Relaxed structures: Mg2HgZnS4

In Mg2HgZnS4, a fraction x of the S atoms was replaced by Te. Every composition used one cell of 8 atoms with 4 of these sites, and the atoms and the lattice relaxed.

Mg2HgZnS4 (I-42m), relaxed in PBEsol+U (VASP):
{"group": "I-42m", "cell": {"a": 5.648, "c": 11.099}, "sites": [["Hg", "2a", 0, 0, 0], ["Mg", "4d", 0, 0.5, 0.25], ["S", "8i", 0.2312, 0.2312, 0.6245], ["Zn", "2b", 0, 0, 0.5]]}

Mg2HgZnS4 (I-42m), relaxed in vdW-DF2 (VASP):
{"group": "I-42m", "cell": {"a": 5.843, "c": 11.418}, "sites": [["Hg", "2a", 0, 0, 0], ["Mg", "4d", 0, 0.5, 0.25], ["S", "8i", 0.2306, 0.2306, 0.6304], ["Zn", "2b", 0, 0, 0.5]]}

Mg2HgZnTeS3 (Cm), relaxed in PBEsol (our DFT code):
{"group": "Cm", "cell": {"a": 8.3, "b": 8.259, "c": 7.003, "beta": 125.49}, "sites": [["Hg", "2a", 0.0117, 0, 0.9985], ["Mg", "4b", 0.0143, 0.2727, 0.5193], ["S", "2a", 0.388, 0, 0.2429], ["S", "4b", 0.3745, 0.2349, 0.7475], ["Te", "2a", 0.3542, 0.5, 0.2504], ["Zn", "2a", 0.4684, 0, 0.9748]]}

Mg2HgZnTeS3 (Cm), relaxed in PBEsol+U (VASP):
{"group": "Cm", "cell": {"a": 8.286, "b": 8.242, "c": 6.99, "beta": 125.4}, "sites": [["Hg", "2a", 0.0125, 0, 0.0004], ["Mg", "4b", 0.0147, 0.2727, 0.5193], ["S", "2a", 0.3895, 0, 0.242], ["S", "4b", 0.3748, 0.2334, 0.748], ["Te", "2a", 0.3519, 0.5, 0.2496], ["Zn", "2a", 0.467, 0, 0.9733]]}

Mg2HgZnTeS3 (Cm), relaxed in vdW-DF2 (VASP):
{"group": "Cm", "cell": {"a": 8.538, "b": 8.603, "c": 7.209, "beta": 125.31}, "sites": [["Hg", "2a", 0.4862, 0.5, 0.9945], ["Mg", "4b", 0.4866, 0.2274, 0.482], ["S", "2a", 0.0998, 0.5, 0.7427], ["S", "4b", 0.1318, 0.2679, 0.2639], ["Te", "2a", 0.1442, 0, 0.741], ["Zn", "2a", 0.033, 0.5, 0.0301]]}

Mg2HgZnTe2S2 (Fmm2), relaxed in PBEsol (our DFT code):
{"group": "Fmm2", "cell": {"a": 8.47, "b": 8.616, "c": 11.779}, "sites": [["Hg", "4a", 0, 0, 0], ["Mg", "8b", 0.25, 0.25, 0.2299], ["S", "8d", 0.2365, 0, 0.6278], ["Te", "8c", 0, 0.2284, 0.3794], ["Zn", "4a", 0, 0, 0.5257]]}

Mg2HgZnTe2S2 (Fmm2), relaxed in PBEsol+U (VASP):
{"group": "Fmm2", "cell": {"a": 8.461, "b": 8.606, "c": 11.767}, "sites": [["Hg", "4a", 0, 0, 0.9978], ["Mg", "8b", 0.25, 0.25, 0.2299], ["S", "8d", 0.2353, 0, 0.6276], ["Te", "8c", 0, 0.226, 0.3798], ["Zn", "4a", 0, 0, 0.5275]]}

Mg2HgZnTe2S2 (Fmm2), relaxed in vdW-DF2 (VASP):
{"group": "Fmm2", "cell": {"a": 8.846, "b": 8.926, "c": 12.155}, "sites": [["Hg", "4a", 0, 0, 0.0096], ["Mg", "8b", 0.25, 0.25, 0.2688], ["S", "8c", 0, 0.2326, 0.3666], ["Te", "8d", 0.222, 0, 0.626], ["Zn", "4a", 0, 0, 0.4676]]}

Mg2HgZnTe3S (Cm), relaxed in PBEsol (our DFT code):
{"group": "Cm", "cell": {"a": 8.706, "b": 8.821, "c": 7.482, "beta": 125.19}, "sites": [["Hg", "2a", 0.0075, 0, 0], ["Mg", "4b", 0.4955, 0.2247, 0.4799], ["S", "2a", 0.3827, 0, 0.2437], ["Te", "2a", 0.3643, 0.5, 0.258], ["Te", "4b", 0.381, 0.2329, 0.7572], ["Zn", "2a", 0.4924, 0, 0.024]]}

Mg2HgZnTe3S (Cm), relaxed in PBEsol+U (VASP):
{"group": "Cm", "cell": {"a": 8.696, "b": 8.811, "c": 7.477, "beta": 125.14}, "sites": [["Hg", "2a", 0.0054, 0, 0.9979], ["Mg", "4b", 0.4962, 0.2246, 0.4799], ["S", "2a", 0.3835, 0, 0.2434], ["Te", "2a", 0.3631, 0.5, 0.2577], ["Te", "4b", 0.3816, 0.2313, 0.7578], ["Zn", "2a", 0.4922, 0, 0.0256]]}

Mg2HgZnTe3S (Cm), relaxed in vdW-DF2 (VASP):
{"group": "Cm", "cell": {"a": 9.126, "b": 9.139, "c": 7.749, "beta": 125.47}, "sites": [["Hg", "2a", 0.496, 0.5, 0.9896], ["Mg", "4b", 0.4973, 0.2241, 0.4808], ["S", "2a", 0.3945, 0, 0.2586], ["Te", "2a", 0.3674, 0.5, 0.2661], ["Te", "4b", 0.3759, 0.229, 0.7465], ["Zn", "2a", 0.4959, 0, 0.031]]}

Mg2HgZnTe4 (I-42m), relaxed in PBEsol (our DFT code):
{"group": "I-42m", "cell": {"a": 6.363, "c": 12.709}, "sites": [["Hg", "2a", 0, 0, 0], ["Mg", "4d", 0, 0.5, 0.25], ["Te", "8i", 0.2369, 0.2369, 0.6219], ["Zn", "2b", 0, 0, 0.5]]}

Mg2HgZnTe4 (I-42m), relaxed in PBEsol+U (VASP):
{"group": "I-42m", "cell": {"a": 6.357, "c": 12.713}, "sites": [["Hg", "2a", 0, 0, 0], ["Mg", "4d", 0, 0.5, 0.25], ["Te", "8i", 0.2361, 0.2361, 0.6217], ["Zn", "2b", 0, 0, 0.5]]}

Mg2HgZnTe4 (I-42m), relaxed in vdW-DF2 (VASP):
{"group": "I-42m", "cell": {"a": 6.638, "c": 13.093}, "sites": [["Hg", "2a", 0, 0, 0], ["Mg", "4d", 0, 0.5, 0.25], ["Te", "8i", 0.2351, 0.2351, 0.6269], ["Zn", "2b", 0, 0, 0.5]]}
